Trigonal YAuF6 from first principles

This crystal was built from YCuF6 (R-3) by replacing Cu by Au. Relaxed with PBEsol (VASP) in place of PBEsol (our DFT code), this cell has proportions that differ by 4%, so its geometry is uncertain.

PBEsol: plane-wave DFT (our DFT code), gave the structure
HSE06: hybrid DFT (our DFT code), relaxed for itself
HLE17: meta-GGA DFT (VASP), at the PBEsol geometry
r2SCAN: meta-GGA DFT (our DFT code), relaxed for itself

Computing times, on virtual CPUs of a shared AMD EPYC server
Method | k-points | One run
PBEsol (our DFT code) | 9×9×9 | 50 s on 1 CPU
HLE17 (VASP) | 9×9×9 | not given
r2SCAN (our DFT code) | 9×9×9 | 45 s on 1 CPU
HSE06 (our DFT code) | 9×9×9 | 56 s on 12 CPUs
HSE12s (VASP) | 5×5×5 | not given
One run is the wall time to compute the 8-atom cell from scratch, at fixed geometry with those k-points, plus any analysis of its bands, orbitals and charges, which differs between methods.

HSE06 tends to make a metal's bands too wide and its moments too large, so a GGA is often nearer to measurement. HLE17 is the meta-GGA TPSS with its exchange raised by a quarter and its correlation halved, for band gaps. The density of states is a broadened average over interpolated bands, and can be 20% or more from the value at the Fermi level itself.

The crystal is trigonal, R-3 (No. 148, hexagonal axes), with a = 5.873 Å, c = 14.745 Å. Its sites are F 18f (0.2336, 0.3377, 0.0842); Au 3b (0, 0, 1/2); Y 3a (0, 0, 0).

At 0 K, PBEsol finds it unstable, with imaginary vibration at the zone centre (down to 102i cm⁻¹).

Method | Formation energy (eV/atom) | Volume per atom (Å³) | Density of states at E_F (states/eV per atom) | Highest phonon at Γ (cm⁻¹)
PBEsol | −2.366 | 18.35 | 0.90 | 574
HSE06 | −2.367 | 19.30 | 0.80 | 620
HLE17 | n/a | n/a | 0.99 | n/a
r2SCAN | −2.563 | 15.89 | 1.13 | 548

It has no band gap in PBEsol, and the states at the Fermi level are mainly Au d and F p. It has none in HSE06 either. In VASP, PBEsol gives a volume per atom of 17.33 Å³ and a density of states at E_F of 0.99 states/eV per atom. The hybrid HSE12s in our DFT code has no result, as its electronic state failed the program's own checks. The machine-learned potential SevenNet-0 has no result, as it relaxes the crystal to another structure.